Relaxed structures: Ba2FeNbO6

The Fe and Nb atoms of Ba2FeNbO6 were arranged in different patterns on the sites that they share. All patterns used one cell of 20 atoms with 4 of these sites, and the atoms and the lattice relaxed.

Ba2FeNbO6 (P4/mmm), P4/mmm order with 33% unlike pairs, spin-polarized, not the ground state, relaxed in PBEsol (VASP):
{"group": "P4/mmm", "cell": {"a": 3.985, "c": 8.202}, "sites": [["Ba", "2g", 0, 0, 0.271], ["Fe", "1d", 0.5, 0.5, 0.5], ["Nb", "1c", 0.5, 0.5, 0], ["O", "2e", 0, 0.5, 0.5], ["O", "2f", 0, 0.5, 0], ["O", "2h", 0.5, 0.5, 0.2391]]}

Ba2FeNbO6 (P4/mmm), P4/mmm order with 33% unlike pairs, spin-polarized, not the ground state, relaxed in RPBE (SIESTA):
{"group": "P4/mmm", "cell": {"a": 4.08, "c": 8.533}, "sites": [["Ba", "2g", 0, 0, 0.2698], ["Fe", "1d", 0.5, 0.5, 0.5], ["Nb", "1c", 0.5, 0.5, 0], ["O", "2e", 0, 0.5, 0.5], ["O", "2f", 0, 0.5, 0], ["O", "2h", 0.5, 0.5, 0.2324]]}

Ba2FeNbO6 (I4/mmm), spin-polarized, relaxed in PBEsol (VASP):
{"group": "I4/mmm", "cell": {"a": 5.706, "c": 8.052}, "sites": [["Ba", "4d", 0, 0.5, 0.25], ["Fe", "2b", 0, 0, 0.5], ["Nb", "2a", 0, 0, 0], ["O", "4e", 0, 0, 0.2475], ["O", "8h", 0.2468, 0.2468, 0]]}

Ba2FeNbO6 (I4/mmm), spin-polarized, relaxed in RPBE (SIESTA):
{"group": "I4/mmm", "cell": {"a": 5.846, "c": 8.266}, "sites": [["Ba", "4d", 0, 0.5, 0.25], ["Fe", "2b", 0, 0, 0.5], ["Nb", "2a", 0, 0, 0], ["O", "4e", 0, 0, 0.2452], ["O", "8h", 0.2453, 0.2453, 0]]}

Ba2FeNbO6 (P4/mmm), P4/mmm order with 67% unlike pairs, spin-polarized, relaxed in PBEsol (VASP):
{"group": "P4/mmm", "cell": {"a": 5.709, "c": 4.003}, "sites": [["Ba", "2e", 0, 0.5, 0.5], ["Fe", "1c", 0.5, 0.5, 0], ["Nb", "1a", 0, 0, 0], ["O", "1b", 0, 0, 0.5], ["O", "1d", 0.5, 0.5, 0.5], ["O", "4j", 0.2445, 0.2445, 0]]}

Ba2FeNbO6 (P4/mmm), P4/mmm order with 67% unlike pairs, spin-polarized, relaxed in RPBE (SIESTA):
{"group": "P4/mmm", "cell": {"a": 5.877, "c": 4.106}, "sites": [["Ba", "2e", 0, 0.5, 0.5], ["Fe", "1c", 0.5, 0.5, 0], ["Nb", "1a", 0, 0, 0], ["O", "1b", 0, 0, 0.5], ["O", "1d", 0.5, 0.5, 0.5], ["O", "4j", 0.241, 0.241, 0]]}
